Relaxed structures: Nb5Mo3

Hydrostatic pressure was applied to Nb5Mo3. The atoms and the lattice relaxed at each pressure.

Nb5Mo3 (P4/mmm), relaxed in WC (GPAW):
{"group": "P4/mmm", "cell": {"a": 3.21, "c": 12.909}, "sites": [["Mo", "1b", 0, 0, 0.5], ["Mo", "2h", 0.5, 0.5, 0.1247], ["Nb", "1a", 0, 0, 0], ["Nb", "2g", 0, 0, 0.2447], ["Nb", "2h", 0.5, 0.5, 0.3782]]}

Nb5Mo3 (P4/mmm), relaxed in mBEEF (VASP):
{"group": "P4/mmm", "cell": {"a": 3.207, "c": 12.918}, "sites": [["Mo", "1b", 0, 0, 0.5], ["Mo", "2h", 0.5, 0.5, 0.1248], ["Nb", "1a", 0, 0, 0], ["Nb", "2g", 0, 0, 0.2441], ["Nb", "2h", 0.5, 0.5, 0.3786]]}

Nb5Mo3 (P4/mmm), relaxed in HSE12s (our DFT code):
{"group": "P4/mmm", "cell": {"a": 3.213, "c": 12.983}, "sites": [["Mo", "1b", 0, 0, 0.5], ["Mo", "2h", 0.5, 0.5, 0.1245], ["Nb", "1a", 0, 0, 0], ["Nb", "2g", 0, 0, 0.2428], ["Nb", "2h", 0.5, 0.5, 0.3798]]}

Nb5Mo3 (P4/mmm), at 1.5 GPa, relaxed in r2SCAN (our DFT code):
{"group": "P4/mmm", "cell": {"a": 3.225, "c": 12.976}, "sites": [["Mo", "1b", 0, 0, 0.5], ["Mo", "2h", 0.5, 0.5, 0.1247], ["Nb", "1a", 0, 0, 0], ["Nb", "2g", 0, 0, 0.244], ["Nb", "2h", 0.5, 0.5, 0.3787]]}

Nb5Mo3 (P4/mmm), at 1.5 GPa, relaxed in PBEsol (our DFT code):
{"group": "P4/mmm", "cell": {"a": 3.2, "c": 12.868}, "sites": [["Mo", "1b", 0, 0, 0.5], ["Mo", "2h", 0.5, 0.5, 0.1247], ["Nb", "1a", 0, 0, 0], ["Nb", "2g", 0, 0, 0.2447], ["Nb", "2h", 0.5, 0.5, 0.3782]]}

Nb5Mo3 (P4/mmm), at 1.5 GPa, relaxed in mBEEF (VASP):
{"group": "P4/mmm", "cell": {"a": 3.2, "c": 12.887}, "sites": [["Mo", "1b", 0, 0, 0.5], ["Mo", "2h", 0.5, 0.5, 0.1248], ["Nb", "1a", 0, 0, 0], ["Nb", "2g", 0, 0, 0.2443], ["Nb", "2h", 0.5, 0.5, 0.3785]]}

Nb5Mo3 (P4/mmm), at 1.5 GPa, relaxed in r2SCAN+SOC (our DFT code):
{"group": "P4/mmm", "cell": {"a": 3.225, "c": 12.98}, "sites": [["Mo", "1b", 0, 0, 0.5], ["Mo", "2h", 0.5, 0.5, 0.1247], ["Nb", "1a", 0, 0, 0], ["Nb", "2g", 0, 0, 0.244], ["Nb", "2h", 0.5, 0.5, 0.3787]]}

Nb5Mo3 (P4/mmm), at 1.5 GPa, relaxed in HSE06 (our DFT code):
{"group": "P4/mmm", "cell": {"a": 3.209, "c": 12.952}, "sites": [["Mo", "1b", 0, 0, 0.5], ["Mo", "2h", 0.5, 0.5, 0.1246], ["Nb", "1a", 0, 0, 0], ["Nb", "2g", 0, 0, 0.2434], ["Nb", "2h", 0.5, 0.5, 0.3794]]}

Nb5Mo3 (P4/mmm), at 1.5 GPa, relaxed in HSE12s (our DFT code):
{"group": "P4/mmm", "cell": {"a": 3.206, "c": 12.951}, "sites": [["Mo", "1b", 0, 0, 0.5], ["Mo", "2h", 0.5, 0.5, 0.1245], ["Nb", "1a", 0, 0, 0], ["Nb", "2g", 0, 0, 0.243], ["Nb", "2h", 0.5, 0.5, 0.3797]]}

Nb5Mo3 (P4/mmm), at 3 GPa, relaxed in r2SCAN (our DFT code):
{"group": "P4/mmm", "cell": {"a": 3.218, "c": 12.945}, "sites": [["Mo", "1b", 0, 0, 0.5], ["Mo", "2h", 0.5, 0.5, 0.1247], ["Nb", "1a", 0, 0, 0], ["Nb", "2g", 0, 0, 0.2441], ["Nb", "2h", 0.5, 0.5, 0.3786]]}

Nb5Mo3 (P4/mmm), at 3 GPa, relaxed in PBEsol (our DFT code):
{"group": "P4/mmm", "cell": {"a": 3.193, "c": 12.84}, "sites": [["Mo", "1b", 0, 0, 0.5], ["Mo", "2h", 0.5, 0.5, 0.1247], ["Nb", "1a", 0, 0, 0], ["Nb", "2g", 0, 0, 0.2448], ["Nb", "2h", 0.5, 0.5, 0.3781]]}

Nb5Mo3 (P4/mmm), at 3 GPa, relaxed in mBEEF (VASP):
{"group": "P4/mmm", "cell": {"a": 3.193, "c": 12.858}, "sites": [["Mo", "1b", 0, 0, 0.5], ["Mo", "2h", 0.5, 0.5, 0.1248], ["Nb", "1a", 0, 0, 0], ["Nb", "2g", 0, 0, 0.2444], ["Nb", "2h", 0.5, 0.5, 0.3785]]}

Nb5Mo3 (P4/mmm), at 3 GPa, relaxed in r2SCAN+SOC (our DFT code):
{"group": "P4/mmm", "cell": {"a": 3.218, "c": 12.949}, "sites": [["Mo", "1b", 0, 0, 0.5], ["Mo", "2h", 0.5, 0.5, 0.1247], ["Nb", "1a", 0, 0, 0], ["Nb", "2g", 0, 0, 0.2441], ["Nb", "2h", 0.5, 0.5, 0.3786]]}

Nb5Mo3 (P4/mmm), at 3 GPa, relaxed in HSE06 (our DFT code):
{"group": "P4/mmm", "cell": {"a": 3.202, "c": 12.921}, "sites": [["Mo", "1b", 0, 0, 0.5], ["Mo", "2h", 0.5, 0.5, 0.1246], ["Nb", "1a", 0, 0, 0], ["Nb", "2g", 0, 0, 0.2435], ["Nb", "2h", 0.5, 0.5, 0.3793]]}

Nb5Mo3 (P4/mmm), at 3 GPa, relaxed in HSE12s (our DFT code):
{"group": "P4/mmm", "cell": {"a": 3.199, "c": 12.92}, "sites": [["Mo", "1b", 0, 0, 0.5], ["Mo", "2h", 0.5, 0.5, 0.1245], ["Nb", "1a", 0, 0, 0], ["Nb", "2g", 0, 0, 0.2431], ["Nb", "2h", 0.5, 0.5, 0.3796]]}

Nb5Mo3 (P4/mmm), at 4.5 GPa, relaxed in r2SCAN (our DFT code):
{"group": "P4/mmm", "cell": {"a": 3.211, "c": 12.915}, "sites": [["Mo", "1b", 0, 0, 0.5], ["Mo", "2h", 0.5, 0.5, 0.1247], ["Nb", "1a", 0, 0, 0], ["Nb", "2g", 0, 0, 0.2442], ["Nb", "2h", 0.5, 0.5, 0.3785]]}

Nb5Mo3 (P4/mmm), at 4.5 GPa, relaxed in PBEsol (our DFT code):
{"group": "P4/mmm", "cell": {"a": 3.186, "c": 12.813}, "sites": [["Mo", "1b", 0, 0, 0.5], ["Mo", "2h", 0.5, 0.5, 0.1247], ["Nb", "1a", 0, 0, 0], ["Nb", "2g", 0, 0, 0.2449], ["Nb", "2h", 0.5, 0.5, 0.3781]]}

Nb5Mo3 (P4/mmm), at 4.5 GPa, relaxed in mBEEF (VASP):
{"group": "P4/mmm", "cell": {"a": 3.186, "c": 12.83}, "sites": [["Mo", "1b", 0, 0, 0.5], ["Mo", "2h", 0.5, 0.5, 0.1248], ["Nb", "1a", 0, 0, 0], ["Nb", "2g", 0, 0, 0.2445], ["Nb", "2h", 0.5, 0.5, 0.3784]]}

Nb5Mo3 (P4/mmm), at 4.5 GPa, relaxed in r2SCAN+SOC (our DFT code):
{"group": "P4/mmm", "cell": {"a": 3.211, "c": 12.919}, "sites": [["Mo", "1b", 0, 0, 0.5], ["Mo", "2h", 0.5, 0.5, 0.1247], ["Nb", "1a", 0, 0, 0], ["Nb", "2g", 0, 0, 0.2442], ["Nb", "2h", 0.5, 0.5, 0.3785]]}

Nb5Mo3 (P4/mmm), at 4.5 GPa, relaxed in HSE06 (our DFT code):
{"group": "P4/mmm", "cell": {"a": 3.195, "c": 12.891}, "sites": [["Mo", "1b", 0, 0, 0.5], ["Mo", "2h", 0.5, 0.5, 0.1246], ["Nb", "1a", 0, 0, 0], ["Nb", "2g", 0, 0, 0.2436], ["Nb", "2h", 0.5, 0.5, 0.3792]]}

Nb5Mo3 (P4/mmm), at 4.5 GPa, relaxed in HSE12s (our DFT code):
{"group": "P4/mmm", "cell": {"a": 3.193, "c": 12.89}, "sites": [["Mo", "1b", 0, 0, 0.5], ["Mo", "2h", 0.5, 0.5, 0.1245], ["Nb", "1a", 0, 0, 0], ["Nb", "2g", 0, 0, 0.2432], ["Nb", "2h", 0.5, 0.5, 0.3795]]}

Nb5Mo3 (P4/mmm), at 6 GPa, relaxed in r2SCAN (our DFT code):
{"group": "P4/mmm", "cell": {"a": 3.204, "c": 12.887}, "sites": [["Mo", "1b", 0, 0, 0.5], ["Mo", "2h", 0.5, 0.5, 0.1247], ["Nb", "1a", 0, 0, 0], ["Nb", "2g", 0, 0, 0.2443], ["Nb", "2h", 0.5, 0.5, 0.3785]]}

Nb5Mo3 (P4/mmm), at 6 GPa, relaxed in PBEsol (our DFT code):
{"group": "P4/mmm", "cell": {"a": 3.179, "c": 12.787}, "sites": [["Mo", "1b", 0, 0, 0.5], ["Mo", "2h", 0.5, 0.5, 0.1247], ["Nb", "1a", 0, 0, 0], ["Nb", "2g", 0, 0, 0.245], ["Nb", "2h", 0.5, 0.5, 0.378]]}

Nb5Mo3 (P4/mmm), at 6 GPa, relaxed in WC (GPAW):
{"group": "P4/mmm", "cell": {"a": 3.182, "c": 12.796}, "sites": [["Mo", "1b", 0, 0, 0.5], ["Mo", "2h", 0.5, 0.5, 0.1247], ["Nb", "1a", 0, 0, 0], ["Nb", "2g", 0, 0, 0.2451], ["Nb", "2h", 0.5, 0.5, 0.378]]}

Nb5Mo3 (P4/mmm), at 6 GPa, relaxed in mBEEF (VASP):
{"group": "P4/mmm", "cell": {"a": 3.178, "c": 12.804}, "sites": [["Mo", "1b", 0, 0, 0.5], ["Mo", "2h", 0.5, 0.5, 0.1248], ["Nb", "1a", 0, 0, 0], ["Nb", "2g", 0, 0, 0.2446], ["Nb", "2h", 0.5, 0.5, 0.3783]]}

Nb5Mo3 (P4/mmm), at 6 GPa, relaxed in r2SCAN+SOC (our DFT code):
{"group": "P4/mmm", "cell": {"a": 3.204, "c": 12.89}, "sites": [["Mo", "1b", 0, 0, 0.5], ["Mo", "2h", 0.5, 0.5, 0.1247], ["Nb", "1a", 0, 0, 0], ["Nb", "2g", 0, 0, 0.2444], ["Nb", "2h", 0.5, 0.5, 0.3785]]}

Nb5Mo3 (P4/mmm), at 6 GPa, relaxed in HSE06 (our DFT code):
{"group": "P4/mmm", "cell": {"a": 3.189, "c": 12.862}, "sites": [["Mo", "1b", 0, 0, 0.5], ["Mo", "2h", 0.5, 0.5, 0.1246], ["Nb", "1a", 0, 0, 0], ["Nb", "2g", 0, 0, 0.2437], ["Nb", "2h", 0.5, 0.5, 0.3791]]}

Nb5Mo3 (P4/mmm), at 6 GPa, relaxed in HSE12s (our DFT code):
{"group": "P4/mmm", "cell": {"a": 3.186, "c": 12.861}, "sites": [["Mo", "1b", 0, 0, 0.5], ["Mo", "2h", 0.5, 0.5, 0.1245], ["Nb", "1a", 0, 0, 0], ["Nb", "2g", 0, 0, 0.2433], ["Nb", "2h", 0.5, 0.5, 0.3794]]}
